Relaxed structures: GaAl5N6

One point defect at a time was put into GaAl5N6: Ga-on-Al antisite (site 1 of 5); Ga-on-Al antisite (site 2 of 5); Al vacancy (site 5 of 5). The perfect cell has 36 atoms. Its lattice was held, and the atoms relaxed.

A neutral Ga-on-Al antisite (site 1 of 5) in GaAl5N6 (Cm), 36-atom cell, relaxed in LDA (VASP):
36
Lattice="-1.8385 0 7.1005 -5.6691 -4.6572 0.0077 5.6691 -4.6572 -0.0077" pbc="T T T"
N 2.497 -6.24 0.67
N -3.168 -4.657 0.654
N 2.497 -3.075 0.67
N -0.061 -7.763 1.05
N -0.061 -1.552 1.05
N -0.062 -4.657 1.052
Al 0.853 -6.211 1.582
Al -4.809 -4.657 1.584
Al 0.853 -3.104 1.582
Ga -1.76 -7.759 1.975
Ga -1.766 -4.657 1.974
Ga -1.76 -1.555 1.975
N -1.888 -6.21 3.096
N 3.788 -4.657 3.081
N -1.888 -3.105 3.096
N 1.165 -6.208 3.44
N -4.502 -4.657 3.444
N 1.165 -3.106 3.44
Al 2.113 -4.657 3.941
Al -3.564 -6.21 3.961
Al -3.564 -3.104 3.961
Al -0.496 -6.211 4.344
Al -0.496 -3.103 4.344
Al -6.164 -4.657 4.356
N -0.585 -7.759 5.404
N -0.625 -4.657 5.382
N -0.585 -1.555 5.404
N -3.22 -6.212 5.816
N 2.498 -4.657 5.781
N -3.22 -3.102 5.816
Al -2.252 -7.756 6.303
Al -2.272 -4.657 6.307
Al -2.252 -1.559 6.303
Al -4.889 -6.205 6.704
Ga 0.787 -4.657 6.691
Al -4.889 -3.109 6.704

A neutral Ga-on-Al antisite (site 2 of 5) in GaAl5N6 (Cm), 36-atom cell, relaxed in LDA (VASP):
36
Lattice="-1.8385 0 7.1005 -5.6691 -4.6572 0.0077 5.6691 -4.6572 -0.0077" pbc="T T T"
N 2.501 -6.211 0.648
N 2.501 -3.104 0.648
N -3.165 -4.657 0.654
N -0.054 -7.761 1.047
N -0.054 -1.554 1.047
N -0.059 -4.657 1.051
Al 0.86 -6.211 1.571
Al -4.808 -4.657 1.584
Al 0.86 -3.103 1.571
Ga -1.756 -7.755 1.963
Ga -1.763 -4.657 1.974
Ga -1.756 -1.559 1.963
N -1.89 -6.211 3.094
N 3.827 -4.657 3.062
N -1.89 -3.104 3.094
N 1.144 -6.241 3.428
N -4.497 -4.657 3.444
N 1.144 -3.073 3.428
Ga 2.115 -4.657 3.947
Al -3.562 -6.205 3.96
Al -3.562 -3.109 3.96
Al -0.503 -6.212 4.351
Al -6.152 -4.657 4.358
Al -0.503 -3.103 4.351
N -0.594 -7.764 5.408
N -0.595 -4.657 5.408
N -0.594 -1.55 5.408
N -3.218 -6.21 5.814
N 2.456 -4.657 5.847
N -3.218 -3.104 5.814
Al -2.26 -7.759 6.308
Al -2.265 -4.657 6.306
Al -2.26 -1.555 6.308
Al -4.892 -6.21 6.705
Al 0.773 -4.657 6.702
Al -4.892 -3.104 6.705

A neutral Al vacancy (site 5 of 5) in GaAl5N6 (Cm), 36-atom cell, spin-polarized, relaxed in LDA (VASP):
35
Lattice="-1.8385 0 7.1005 -5.6691 -4.6572 0.0077 5.6691 -4.6572 -0.0077" pbc="T T T"
N 2.689 -6.21 0.539
N -3.163 -4.671 0.661
N 2.506 -3.091 0.653
N -0.139 -7.917 0.995
N -0.139 -4.502 0.995
N -0.057 -1.552 1.063
Al -4.781 -4.666 1.602
Al 0.888 -3.096 1.595
Ga -1.739 -7.745 1.971
Ga -1.739 -4.674 1.971
Ga -1.778 -1.552 1.998
N -1.886 -6.21 3.095
N 3.786 -4.646 3.087
N -1.883 -3.116 3.095
N 1.164 -3.094 3.447
N -4.505 -4.668 3.454
N 1.21 -6.21 3.636
Al 2.116 -4.632 3.935
Al -3.553 -3.13 3.943
Al -3.565 -6.21 3.962
Al -0.499 -6.21 4.347
Al -6.171 -4.662 4.359
Al -0.502 -3.1 4.351
N -0.604 -7.768 5.4
N -0.604 -4.652 5.4
N -0.61 -1.552 5.414
N -3.23 -6.21 5.806
N 2.445 -4.642 5.799
N -3.224 -3.12 5.807
Al -2.262 -7.743 6.283
Al -2.262 -4.676 6.283
Al -2.293 -1.552 6.318
Al -4.9 -6.21 6.703
Al 0.757 -4.628 6.69
Al -4.913 -3.134 6.698
